Relaxed structures: Ag2PbGeS4

In Ag2PbGeS4, every S atom was replaced by O, Se or Te. Each began in the structure of Ag2PbGeS4, and the atoms and the lattice relaxed within its symmetry.

Ag2PbGeO4 (Ama2), unstable to distortion according to a learned potential, relaxed in PBEsol (GPAW):
{"group": "Ama2", "cell": {"a": 8.926, "b": 9.308, "c": 5.687}, "sites": [["Ag", "8c", 0.0967, 0.3809, 0.97], ["Ge", "4b", 0.25, 0.1992, 0.5211], ["O", "4b", 0.25, 0.0506, 0.3218], ["O", "4b", 0.25, 0.368, 0.3735], ["O", "8c", 0.0876, 0.1887, 0.7098], ["Pb", "4a", 0, 0, 0.9689]]}

Ag2PbGeSe4 (Ama2), relaxed in PBEsol (GPAW):
{"group": "Ama2", "cell": {"a": 10.417, "b": 10.606, "c": 7.022}, "sites": [["Ag", "8c", 0.1006, 0.3934, 0.9719], ["Ge", "4b", 0.25, 0.2082, 0.5267], ["Pb", "4a", 0, 0, 0.0075], ["Se", "4b", 0.25, 0.045, 0.2935], ["Se", "4b", 0.25, 0.3977, 0.3453], ["Se", "8c", 0.0594, 0.2023, 0.7141]]}

Ag2PbGeTe4 (Ama2), relaxed in PBEsol (GPAW):
{"group": "Ama2", "cell": {"a": 10.918, "b": 11.214, "c": 7.789}, "sites": [["Ag", "8c", 0.0664, 0.3868, 0.9132], ["Ge", "4b", 0.25, 0.1941, 0.5618], ["Pb", "4a", 0, 0, 0.0201], ["Te", "4b", 0.25, 0.0337, 0.3165], ["Te", "4b", 0.25, 0.3892, 0.3809], ["Te", "8c", 0.038, 0.1826, 0.7197]]}

Ag2PbGeSe4 (Ama2), held on the lattice of Ag2PbGeS4, relaxed in r2SCAN (VASP):
{"group": "Ama2", "cell": {"a": 10.172, "b": 10.383, "c": 6.9}, "sites": [["Ag", "8c", 0.1059, 0.3998, 0.9817], ["Ge", "4b", 0.25, 0.2215, 0.517], ["Pb", "4a", 0, 0, 0.0239], ["Se", "4b", 0.25, 0.0603, 0.2801], ["Se", "4b", 0.25, 0.4135, 0.3367], ["Se", "8c", 0.0626, 0.2119, 0.712]]}

Ag2PbGeSe4 (Ama2), held on the lattice of Ag2PbGeS4, relaxed in PBEsol (GPAW):
{"group": "Ama2", "cell": {"a": 10.055, "b": 10.254, "c": 6.747}, "sites": [["Ag", "8c", 0.1064, 0.4035, 0.9804], ["Ge", "4b", 0.25, 0.2245, 0.5179], ["Pb", "4a", 0, 0, 0.0308], ["Se", "4b", 0.25, 0.0629, 0.2712], ["Se", "4b", 0.25, 0.4201, 0.3316], ["Se", "8c", 0.0587, 0.2125, 0.7164]]}
